Relaxed structures: KAcCl4

The K and Ac atoms of KAcCl4 were arranged in different patterns on the sites that they share. All patterns used one cell of 24 atoms with 8 of these sites, and the atoms and the lattice relaxed.

KAcCl4 (P4/mmm), relaxed in HSE06 (VASP):
{"group": "P4/mmm", "cell": {"a": 4.992, "c": 7.458}, "sites": [["Ac", "1d", 0.5, 0.5, 0.5], ["Cl", "4i", 0, 0.5, 0.273], ["K", "1a", 0, 0, 0]]}

KAcCl4 (P4/mmm), relaxed in PBEsol (VASP):
{"group": "P4/mmm", "cell": {"a": 4.926, "c": 7.335}, "sites": [["Ac", "1d", 0.5, 0.5, 0.5], ["Cl", "4i", 0, 0.5, 0.2709], ["K", "1a", 0, 0, 0]]}

KAcCl4 (Imma), relaxed in PBEsol (VASP):
{"group": "Imma", "cell": {"a": 10.096, "b": 14.129, "c": 10.123}, "sites": [["Ac", "4b", 0, 0, 0.5], ["Ac", "4d", 0.25, 0.25, 0.75], ["Cl", "8h", 0, 0.1131, 0.2654], ["Cl", "8h", 0, 0.1334, 0.7467], ["Cl", "16j", 0.2409, 0.123, 0.5218], ["K", "4a", 0, 0, 0], ["K", "4c", 0.25, 0.25, 0.25]]}

KAcCl4 (Imma), relaxed in r2SCAN (VASP):
{"group": "Imma", "cell": {"a": 10.222, "b": 14.302, "c": 10.205}, "sites": [["Ac", "4b", 0, 0, 0.5], ["Ac", "4d", 0.25, 0.25, 0.75], ["Cl", "8h", 0, 0.1132, 0.265], ["Cl", "8h", 0, 0.1335, 0.7474], ["Cl", "16j", 0.2413, 0.123, 0.5213], ["K", "4a", 0, 0, 0], ["K", "4c", 0.25, 0.25, 0.25]]}

KAcCl4 (R-3m), relaxed in HSE06 (VASP):
{"group": "R-3m", "cell": {"a": 5.143, "c": 25.345}, "sites": [["Ac", "3a", 0, 0, 0], ["Cl", "6c", 0, 0, 0.1126], ["Cl", "6c", 0, 0, 0.3625], ["K", "3b", 0, 0, 0.5]]}

KAcCl4 (R-3m), relaxed in PBEsol (VASP):
{"group": "R-3m", "cell": {"a": 5.069, "c": 24.865}, "sites": [["Ac", "3b", 0, 0, 0.5], ["Cl", "6c", 0, 0, 0.1364], ["Cl", "6c", 0, 0, 0.3861], ["K", "3a", 0, 0, 0]]}

KAcCl4 (R-3m), relaxed in r2SCAN (VASP):
{"group": "R-3m", "cell": {"a": 5.141, "c": 24.909}, "sites": [["Ac", "3a", 0, 0, 0], ["Cl", "6c", 0, 0, 0.1147], ["Cl", "6c", 0, 0, 0.3638], ["K", "3b", 0, 0, 0.5]]}

KAcCl4 (Fd-3m), relaxed in PBEsol (VASP):
{"group": "Fd-3m", "origin": 2, "cell": {"a": 14.273}, "sites": [["Ac", "16c", 0, 0, 0], ["Cl", "8a", 0.125, 0.125, 0.125], ["Cl", "8b", 0.125, 0.125, 0.625], ["Cl", "48f", 0.1056, 0.375, 0.375], ["K", "16d", 0, 0, 0.5]]}

KAcCl4 (Fd-3m), relaxed in r2SCAN (VASP):
{"group": "Fd-3m", "origin": 2, "cell": {"a": 14.432}, "sites": [["Ac", "16d", 0, 0, 0.5], ["Cl", "8a", 0.125, 0.125, 0.125], ["Cl", "8b", 0.125, 0.125, 0.625], ["Cl", "48f", 0.1058, 0.375, 0.875], ["K", "16c", 0, 0, 0]]}
